Relaxed structures: MgCd3S4

In MgCd3S4, every Cd atom was replaced by Zn or Hg. Each began in the structure of MgCd3S4, and the atoms and the lattice relaxed within its symmetry.

MgZn3S4 (Amm2), relaxed in PBE (ABINIT):
{"group": "Amm2", "cell": {"a": 3.896, "b": 7.795, "c": 11.029}, "sites": [["Mg", "2a", 0, 0, 0.5002], ["S", "2b", 0.5, 0, 0.1252], ["S", "2b", 0.5, 0, 0.6307], ["S", "4d", 0, 0.2445, 0.8721], ["Zn", "2a", 0, 0, 0.9997], ["Zn", "4e", 0.5, 0.2497, 0.75]]}

MgHg3S4 (Amm2), held on the lattice of MgCd3S4, relaxed in PBE (ABINIT):
{"group": "Amm2", "cell": {"a": 4.155, "b": 8.302, "c": 11.727}, "sites": [["Hg", "2a", 0, 0, 0.9976], ["Hg", "4e", 0.5, 0.2475, 0.7501], ["Mg", "2a", 0, 0, 0.5025], ["S", "2b", 0.5, 0, 0.1244], ["S", "2b", 0.5, 0, 0.6174], ["S", "4d", 0, 0.2413, 0.379]]}
